Relaxed structures: TiTa6W

In TiTa6W, one Ti atom in 4 was replaced by Mn or Hf. All runs used one cell of 32 atoms, in which the atoms and the lattice relaxed.

TiTa6W (Pm-3), relaxed in r2SCAN+rVV10:
{"group": "Pm-3", "cell": {"a": 5.217}, "sites": [["Ta", "6g", 0, 0.2519, 0.5], ["Ti", "1a", 0, 0, 0], ["W", "1b", 0.5, 0.5, 0.5]]}

Mn substituting for Ti in TiTa6W (Pm-3), 1 in 4, spin-polarized, relaxed in r2SCAN:
{"group": "Im-3", "cell": {"a": 10.438}, "sites": [["Mn", "2a", 0, 0, 0], ["Ta", "24g", 0, 0.1246, 0.2481], ["Ta", "24g", 0, 0.3733, 0.2503], ["Ti", "6b", 0, 0, 0.5], ["W", "8c", 0.25, 0.25, 0.25]]}

Mn substituting for Ti in TiTa6W (Pm-3), 1 in 4, spin-polarized, relaxed in PBEsol:
{"group": "Im-3", "cell": {"a": 10.358}, "sites": [["Mn", "2a", 0, 0, 0], ["Ta", "24g", 0, 0.1244, 0.2452], ["Ta", "24g", 0, 0.3735, 0.2501], ["Ti", "6b", 0, 0, 0.5], ["W", "8c", 0.25, 0.25, 0.25]]}

Mn substituting for Ti in TiTa6W (Pm-3), 1 in 4, spin-polarized, relaxed in r2SCAN+rVV10:
{"group": "Im-3", "cell": {"a": 10.408}, "sites": [["Mn", "2a", 0, 0, 0], ["Ta", "24g", 0, 0.1246, 0.2479], ["Ta", "24g", 0, 0.3733, 0.2503], ["Ti", "6b", 0, 0, 0.5], ["W", "8c", 0.25, 0.25, 0.25]]}

Hf substituting for Ti in TiTa6W (Pm-3), 1 in 4, relaxed in r2SCAN:
{"group": "Im-3", "cell": {"a": 10.491}, "sites": [["Hf", "2a", 0, 0, 0], ["Ta", "24g", 0, 0.1266, 0.2545], ["Ta", "24g", 0, 0.3743, 0.2499], ["Ti", "6b", 0, 0, 0.5], ["W", "8c", 0.25, 0.25, 0.25]]}

Hf substituting for Ti in TiTa6W (Pm-3), 1 in 4, relaxed in PBEsol:
{"group": "Im-3", "cell": {"a": 10.419}, "sites": [["Hf", "2a", 0, 0, 0], ["Ta", "24g", 0, 0.1266, 0.2545], ["Ta", "24g", 0, 0.3743, 0.2498], ["Ti", "6b", 0, 0, 0.5], ["W", "8c", 0.25, 0.25, 0.25]]}

Hf substituting for Ti in TiTa6W (Pm-3), 1 in 4, relaxed in r2SCAN+rVV10:
{"group": "Im-3", "cell": {"a": 10.461}, "sites": [["Hf", "2a", 0, 0, 0], ["Ta", "24g", 0, 0.1266, 0.2544], ["Ta", "24g", 0, 0.3743, 0.2499], ["Ti", "6b", 0, 0, 0.5], ["W", "8c", 0.25, 0.25, 0.25]]}
